Computed properties of Cd2MgWO6 (P21/c)

Cd2MgWO6 was modelled from Ca2MgWO6 (P21/c) by replacing Ca by Cd.

Method
Structure relaxed by r2SCAN in the program VASP. Also run on that structure: the hybrid HSE06 (VASP). Relaxed separately: PBEsol (VASP) and the machine-learned potential SevenNet-l3i5.

Computing times, on virtual CPUs of a shared Intel Xeon server
Method | k-points | One run
r2SCAN (VASP) | 5×4×3 | 3.5 min on 8 CPUs
PBEsol (VASP) | 5×4×3 | 3.4 min on 2 CPUs
TPSS (VASP) | 5×4×3 | 4.1 min on 4 CPUs
DD-RSH-CAM (VASP) | 3×2×2 | 11 min on 16 CPUs
HSE06 (VASP) | 3×2×2 | 8.9 min on 16 CPUs
SevenNet-l3i5 | n/a | 1.6 s on 1 CPU
One run is the wall time to compute the 20-atom cell from scratch, at fixed geometry with those k-points, plus any analysis of its bands, orbitals and charges, which differs between methods. One run of DD-RSH-CAM (VASP) leaves out the run for its permittivity.

Spin-orbit coupling is left out of the properties listed below, though the crystal holds W. Optical values are for the mean permittivity over polarisations, from direct transitions, broadened by 0.1 eV or more, and lack excitons, local fields and phonons. They have a k-mesh of their own (8×6×4), which can leave them a few per cent off. For HSE06 they come from the transitions of r2SCAN, all moved by the difference between the direct gaps, which can jump by a few tenths of an eV where that gap changes its k-point or its bands. The onset of absorption is not the band gap. In tests on known crystals, it was typically 23% too low in PBEsol and 8% too low in r2SCAN, but 9% too high with the hybrid HSE06. In tests on transparent crystals, the index at 589 nm was typically 11% too high in PBEsol and 6% too high in r2SCAN, and 3 or 4% off with the hybrid HSE06.

Structure
data_Cd2MgWO6
_symmetry_space_group_name_H-M 'P21/c'
_symmetry_Int_Tables_number 14
_cell_length_a 5.372
_cell_length_b 5.507
_cell_length_c 9.418
_cell_angle_alpha 90
_cell_angle_beta 124.69
_cell_angle_gamma 90
loop_
_atom_site_label
_atom_site_fract_x
_atom_site_fract_y
_atom_site_fract_z
O1 0.2562 0.3085 0.0481
O2 0.3697 0.7901 0.0555
O3 0.1616 0.9631 0.2599
Mg1 0 0 0
Cd1 0.7398 0.0442 0.2497
W1 0.5 0 0.5

Mg has 6 O at 2.07 to 2.09 Å; Cd has 8 O at 2.26 to 2.74 Å; W has 6 O at 1.93 to 1.94 Å.

Properties
Property | r2SCAN | HSE06 | PBEsol | SevenNet-l3i5
Band gap (eV) | 2.98 | 3.97 | 2.50 | n/a
Formation energy (eV/atom) | −2.102 | n/a | −1.923 | n/a
Volume per atom (Å³) | 11.45 | n/a | 11.40 | 12.02
Onset of strong absorption (10 per μm), in eV | 3.45 | 4.42 | 2.98 | n/a
Reflectance at 589 nm (%) | 17.9 | 14.9 | 22.0 | n/a
Refractive index at 589 nm | 2.47 | 2.26 | 2.77 | n/a

In r2SCAN the gap is indirect; the valence edge is mainly O p; the conduction edge is mainly W d.

Stability
At 0 K, SevenNet-l3i5 finds no imaginary vibration in a supercell of 80 atoms.